Orthorhombic MnZn2Te3 from first principles

The starting structure is that of ZnTe (F-43m), with 1/3 of the Zn replaced by Mn in one ordered arrangement.

VASP relaxed the cell in PBE, with PBE PAW potentials (Mn_pv, Zn, Te), a 500 eV cutoff, Gaussian smearing of 0.1 eV. That geometry also served for LDA (GPAW). A copy was also relaxed with the machine-learned potential MACE-MPA-0.

Computing times, on virtual CPUs of a shared server
Method | k-points | One run
PBE (VASP) | 8×8×8 | not given
LDA (GPAW) | 8×8×8 | 11 min on 6 CPUs
MACE-MPA-0 | n/a | under 1 s on 1 CPU
One run is the wall time to compute the 6-atom cell from scratch, at fixed geometry with those k-points, plus any analysis of its bands, orbitals and charges, which differs between methods.

Spin-orbit coupling is left out of the properties listed below, though the crystal holds Te. The formation energy's elemental references include antiferromagnetic fcc Mn. Bulk MnZn2Te3 was computed with parallel spins. At its relaxed geometry under PBE, one antiparallel start ends about 65 meV per magnetic atom lower, so the moment, gap and stability given are not the ground state's.

The crystal is orthorhombic (Imm2). Its primitive cell in POSCAR format:
MnZn2Te3
1.0
-4.4038 0 0
0 0 -6.24
2.2019 -6.6046 -3.12
Mn Zn Te
1 2 3
Direct
0 0.5009 0
0.3324 0.1676 0.6648
0.6676 0.8324 0.3352
0.5 0.2428 0
0.8315 0.9217 0.6629
0.1685 0.5846 0.3371

Mn has 4 Te at 2.73 Å; Zn has 4 Te at 2.68 to 2.69 Å.

Property | Method and value
Band gap (eV) | PBE gives 0.50, LDA gives 0.28
Formation energy (eV/atom) | PBE gives −0.343, MACE-MPA-0 gives −0.376
Spin moment per atom (μB) | PBE gives 0.83, LDA gives 0.83
Volume per atom (Å³) | PBE gives 30.25, MACE-MPA-0 gives 30.75
Bulk modulus (GPa) | MACE-MPA-0 gives 41

In PBE the valence edge is mainly Te p and Mn d; the conduction edge is mainly Mn d.

At 0 K, MACE-MPA-0 finds no imaginary vibration in a supercell of 24 atoms.